Relaxed structures: ZrTiGe2

Biaxial strain was applied to ZrTiGe2 in the (001) plane. Positive strain is tensile. Indices refer to the conventional cell of the ordered crystal (Pmma). The atoms and the rest of the lattice relaxed, so that the only stress is the imposed one.

ZrTiGe2 (Pmma), -2% biaxial strain in the (001) plane, relaxed in PBEsol (VASP):
{"group": "Pmma", "cell": {"a": 7.437, "b": 3.745, "c": 4.84}, "sites": [["Ge", "2a", 0, 0, 0], ["Ge", "2d", 0, 0.5, 0.5], ["Ti", "2e", 0.25, 0, 0.4693], ["Zr", "2f", 0.25, 0.5, 0.9659]]}

ZrTiGe2 (Pmma), -1% biaxial strain in the (001) plane, relaxed in PBEsol (VASP):
{"group": "Pmma", "cell": {"a": 7.513, "b": 3.783, "c": 4.787}, "sites": [["Ge", "2a", 0, 0, 0], ["Ge", "2d", 0, 0.5, 0.5], ["Ti", "2e", 0.25, 0, 0.4749], ["Zr", "2f", 0.25, 0.5, 0.9726]]}

ZrTiGe2 (Pmma), +1% biaxial strain in the (001) plane, relaxed in PBEsol (VASP):
{"group": "Pmma", "cell": {"a": 7.665, "b": 3.859, "c": 4.663}, "sites": [["Ge", "2a", 0, 0, 0], ["Ge", "2d", 0, 0.5, 0.5], ["Ti", "2e", 0.25, 0, 0.4838], ["Zr", "2f", 0.25, 0.5, 0.9831]]}

ZrTiGe2 (Pmma), +2% biaxial strain in the (001) plane, relaxed in PBEsol (VASP):
{"group": "Pmmm", "cell": {"a": 3.871, "b": 3.897, "c": 4.577}, "sites": [["Ge", "1d", 0.5, 0, 0.5], ["Ge", "1f", 0.5, 0.5, 0], ["Ti", "1a", 0, 0, 0], ["Zr", "1g", 0, 0.5, 0.5]]}

ZrTiGe2 (Pmma), +2% biaxial strain in the (001) plane, other dimensions held, relaxed in PBEsol (VASP):
{"group": "Pmma", "cell": {"a": 7.741, "b": 3.897, "c": 4.733}, "sites": [["Ge", "2a", 0, 0, 0], ["Ge", "2d", 0, 0.5, 0.5], ["Ti", "2e", 0.25, 0, 0.4812], ["Zr", "2f", 0.25, 0.5, 0.98]]}
